Crystal record: Mg2SmMn9 (P63/mmc)

The starting structure is that of Mg2TbCu9 (P63/mmc), with Tb replaced by Sm, and Cu replaced by Mn.

Method
VASP relaxed the atoms and the lattice in PBE, with PBE PAW potentials (Mg, Mn_pv, Sm_3), a 520 eV cutoff, Gaussian smearing of 0.1 eV and 6×6×2 k-points along the computed cell's own vectors. The spins are collinear and spin–orbit coupling is left out, so no moment has an orbital part. An atom's moment is the part within a sphere round it, so the atoms' moments needn't add up to the cell's. In a test, such moments on V to Ni lay typically 0.2 to 0.4 μB from measured ordered moments.

Computing times, on virtual CPUs of a shared Intel Xeon server
Method | k-points | Work | Runs | Total CPU time
PBE (VASP) | 6×6×2 | 1 cell of 24 atoms, relaxed | 3 | 29 h
A total includes any relaxation, mostly from another method's geometry, and further runs for band edges, spin states, other properties or references, whose cells and meshes can differ.

The 4f electrons of Sm are frozen in the core, as in Sm³⁺, so no computed moment includes theirs. By Hund's rules the free ion has 0.71 μB, from spin and orbit together, and a crystal's field can lower that. The PBE formation energy is against the pure elements, each relaxed by the same method, and has no fitted corrections. In a test on known compounds, such values lay typically 0.05 eV per atom from measured enthalpies, and over 0.18 in one case of ten.

Structure
The crystal is hexagonal, P63/mmc (No. 194), with a = 5.110 Å, c = 15.634 Å. These and the sites are of the conventional cell, and the computed one has 24 atoms.

Element | Site | Position | Spin moment in PBE, without the 4f electrons of Sm (μB)
Mg | 4f | 2/3, 1/3, 0.0356 | −0.02
Mn | 2a | 0, 0, 0 | −1.89
Mn | 2b | 0, 0, 1/4 | −2.55
Mn | 2c | 1/3, 2/3, 1/4 | −2.39
Mn | 12k | 0.1685, 0.3369, 0.1219 | 2.08
Sm | 2d | 2/3, 1/3, 1/4 | −0.10

Results
Property | Method and value
Net spin moment of the 24-atom cell, without the 4f electrons of Sm | PBE gives 11.31 μB
Formation energy | PBE gives 0.172 eV/atom
Volume | PBE gives 14.73 Å³ per atom

In PBE the state given has antiparallel spins that don't cancel, and no gap or one of under 0.1 eV. Its spins started with sizes of 4 μB on Mn. The crystal was relaxed from a start with parallel spins. No other order was tried, so the true one is left open. The relaxation kept the symmetry of the atoms and their starting spins. Any distortions of under 0.02 Å were then averaged out.

As the formation energy is positive, the crystal is unstable against its elements in this method.